Relaxed structures: Ti2CoAl3

The amount of Ga in Ti2CoAl3 was varied, by putting it in place of one Al atom (site 5 of 6) in cells of 24 and 12 atoms. In each cell the atoms and the lattice relaxed.

Ga substituting for Al (site 5 of 6) in Ti2CoAl3 (Pmm2), 8.33% Ga, spin-polarized, relaxed in PBEsol:
24
Lattice="-3.8246 3.9111 0 -3.8246 -3.9111 0 3.8246 0 11.5417" pbc="T T T"
Ti -3.825 -0.01 1.806
Ti 0 0.01 1.806
Al -1.914 -1.956 1.992
Al -1.911 1.956 1.992
Al -3.825 -1.956 3.976
Ti -5.737 0 4.006
Ti -1.912 0 4.006
Al -3.825 1.956 3.951
Al -1.884 -1.956 5.826
Al -1.941 1.956 5.826
Co -3.825 0.017 6.049
Co 0 -0.017 6.049
Ti -1.912 0 7.657
Ti 1.912 0 7.657
Ga 0 1.956 7.675
Al 0 -1.956 7.776
Co -1.923 -1.956 9.502
Co -1.901 1.956 9.502
Ti -3.825 -0.097 9.553
Ti 0 0.097 9.553
Al 0 -1.956 11.301
Al -1.912 0 11.349
Al 1.912 0 11.349
Al 0 1.956 11.423

Ga substituting for Al (site 5 of 6) in Ti2CoAl3 (Pmm2), 16.7% Ga, spin-polarized, relaxed in PBEsol:
12
Lattice="3.7942 0 0 0 3.8949 0 0 0 11.6408" pbc="T T T"
Ti 0 0 1.833
Al 1.897 1.947 2.012
Ti 1.897 0 4.044
Al 0 1.947 3.998
Al 1.897 1.947 5.877
Co 0 0 5.997
Ti 1.897 0 7.71
Ga 0 1.947 7.801
Ti 0 0 9.643
Co 1.897 1.947 9.629
Al 1.897 0 11.462
Al 0 1.947 11.48
